Relaxed structures: B7As3Sb4

Biaxial strain was applied to B7As3Sb4 in the (0001) plane. Positive strain is tensile. Indices refer to the conventional cell of the ordered crystal (R3). On the cubic axes of the simpler crystal in which As and Sb aren't told apart, (0001) is of the type {111}. The atoms and the rest of the lattice relaxed, so that the only stress is the imposed one.

B7As3Sb4 (R3), relaxed in HSE06 (VASP):
{"group": "R3", "cell": {"a": 9.412, "c": 8.718}, "sites": [["As", "9b", 0.0435, 0.8094, 0.5601], ["B", "3a", 0, 0, 0.1365], ["B", "9b", 0.0354, 0.7924, 0.7994], ["B", "9b", 0.151, 0.4413, 0.1549], ["Sb", "3a", 0, 0, 0.8817], ["Sb", "9b", 0.1427, 0.4276, 0.8962]]}

B7As3Sb4 (R3), -1.2% biaxial strain in the (0001) plane, relaxed in HSE06 (VASP):
{"group": "R3", "cell": {"a": 9.299, "c": 8.745}, "sites": [["As", "9b", 0.0434, 0.8092, 0.5605], ["B", "3a", 0, 0, 0.1357], ["B", "9b", 0.0352, 0.7921, 0.7988], ["B", "9b", 0.1509, 0.4414, 0.1546], ["Sb", "3a", 0, 0, 0.8821], ["Sb", "9b", 0.1427, 0.4273, 0.8969]]}

B7As3Sb4 (R3), -1.2% biaxial strain in the (0001) plane, relaxed in PBEsol (VASP):
{"group": "R3", "cell": {"a": 9.309, "c": 8.757}, "sites": [["As", "9b", 0.0433, 0.8091, 0.5605], ["B", "3a", 0, 0, 0.1354], ["B", "9b", 0.035, 0.7917, 0.7985], ["B", "9b", 0.151, 0.4416, 0.1549], ["Sb", "3a", 0, 0, 0.8816], ["Sb", "9b", 0.1426, 0.427, 0.8972]]}

B7As3Sb4 (R3), -1.2% biaxial strain in the (0001) plane, relaxed in r2SCAN (VASP):
{"group": "R3", "cell": {"a": 9.342, "c": 8.784}, "sites": [["As", "9b", 0.0433, 0.8093, 0.5604], ["B", "3a", 0, 0, 0.1356], ["B", "9b", 0.0349, 0.7919, 0.7986], ["B", "9b", 0.1511, 0.4416, 0.1548], ["Sb", "3a", 0, 0, 0.882], ["Sb", "9b", 0.1428, 0.4273, 0.8969]]}

B7As3Sb4 (R3), -2.4% biaxial strain in the (0001) plane, relaxed in HSE06 (VASP):
{"group": "R3", "cell": {"a": 9.186, "c": 8.773}, "sites": [["As", "9b", 0.0433, 0.8091, 0.5608], ["B", "3a", 0, 0, 0.1348], ["B", "9b", 0.035, 0.7918, 0.798], ["B", "9b", 0.1508, 0.4414, 0.1543], ["Sb", "3a", 0, 0, 0.8825], ["Sb", "9b", 0.1428, 0.427, 0.8978]]}

B7As3Sb4 (R3), -2.4% biaxial strain in the (0001) plane, relaxed in PBEsol (VASP):
{"group": "R3", "cell": {"a": 9.196, "c": 8.789}, "sites": [["As", "9b", 0.0433, 0.8089, 0.5609], ["B", "3a", 0, 0, 0.1345], ["B", "9b", 0.0348, 0.7914, 0.7977], ["B", "9b", 0.1508, 0.4417, 0.1545], ["Sb", "3a", 0, 0, 0.882], ["Sb", "9b", 0.1427, 0.4268, 0.8981]]}

B7As3Sb4 (R3), -2.4% biaxial strain in the (0001) plane, relaxed in r2SCAN (VASP):
{"group": "R3", "cell": {"a": 9.228, "c": 8.811}, "sites": [["As", "9b", 0.0433, 0.8091, 0.5608], ["B", "3a", 0, 0, 0.1348], ["B", "9b", 0.0348, 0.7915, 0.798], ["B", "9b", 0.1509, 0.4416, 0.1545], ["Sb", "3a", 0, 0, 0.8824], ["Sb", "9b", 0.1428, 0.4271, 0.8977]]}

B7As3Sb4 (R3), -3.6% biaxial strain in the (0001) plane, relaxed in HSE06 (VASP):
{"group": "R3", "cell": {"a": 9.073, "c": 8.803}, "sites": [["As", "9b", 0.0433, 0.8089, 0.5613], ["B", "3a", 0, 0, 0.1339], ["B", "9b", 0.0349, 0.7915, 0.7972], ["B", "9b", 0.1507, 0.4415, 0.1539], ["Sb", "3a", 0, 0, 0.8829], ["Sb", "9b", 0.1428, 0.4268, 0.8987]]}

B7As3Sb4 (R3), -3.6% biaxial strain in the (0001) plane, relaxed in PBEsol (VASP):
{"group": "R3", "cell": {"a": 9.082, "c": 8.823}, "sites": [["As", "9b", 0.0432, 0.8087, 0.5614], ["B", "3a", 0, 0, 0.1335], ["B", "9b", 0.0347, 0.7911, 0.7968], ["B", "9b", 0.1507, 0.4417, 0.1541], ["Sb", "3a", 0, 0, 0.8825], ["Sb", "9b", 0.1427, 0.4266, 0.899]]}

B7As3Sb4 (R3), -3.6% biaxial strain in the (0001) plane, relaxed in r2SCAN (VASP):
{"group": "R3", "cell": {"a": 9.115, "c": 8.84}, "sites": [["As", "9b", 0.0432, 0.8089, 0.5612], ["B", "3a", 0, 0, 0.1339], ["B", "9b", 0.0346, 0.7913, 0.7972], ["B", "9b", 0.1508, 0.4416, 0.1542], ["Sb", "3a", 0, 0, 0.8828], ["Sb", "9b", 0.1428, 0.4268, 0.8986]]}

B7As3Sb4 (R3), -3.6% biaxial strain in the (0001) plane, other dimensions held, relaxed in HSE06 (VASP):
{"group": "R3", "cell": {"a": 9.073, "c": 8.718}, "sites": [["As", "9b", 0.0433, 0.8089, 0.5611], ["B", "3a", 0, 0, 0.1342], ["B", "9b", 0.0349, 0.7914, 0.7975], ["B", "9b", 0.1507, 0.4416, 0.1542], ["Sb", "3a", 0, 0, 0.8824], ["Sb", "9b", 0.1427, 0.4268, 0.8983]]}

B7As3Sb4 (R3), -3.6% biaxial strain in the (0001) plane, other dimensions held, relaxed in PBEsol (VASP):
{"group": "R3", "cell": {"a": 9.082, "c": 8.727}, "sites": [["As", "9b", 0.0432, 0.8088, 0.5612], ["B", "3a", 0, 0, 0.1338], ["B", "9b", 0.0347, 0.791, 0.7971], ["B", "9b", 0.1508, 0.4418, 0.1545], ["Sb", "3a", 0, 0, 0.8819], ["Sb", "9b", 0.1426, 0.4265, 0.8986]]}

B7As3Sb4 (R3), -3.6% biaxial strain in the (0001) plane, other dimensions held, relaxed in r2SCAN (VASP):
{"group": "R3", "cell": {"a": 9.115, "c": 8.758}, "sites": [["As", "9b", 0.0432, 0.8089, 0.561], ["B", "3a", 0, 0, 0.1342], ["B", "9b", 0.0346, 0.7912, 0.7974], ["B", "9b", 0.1509, 0.4417, 0.1545], ["Sb", "3a", 0, 0, 0.8823], ["Sb", "9b", 0.1428, 0.4268, 0.8983]]}
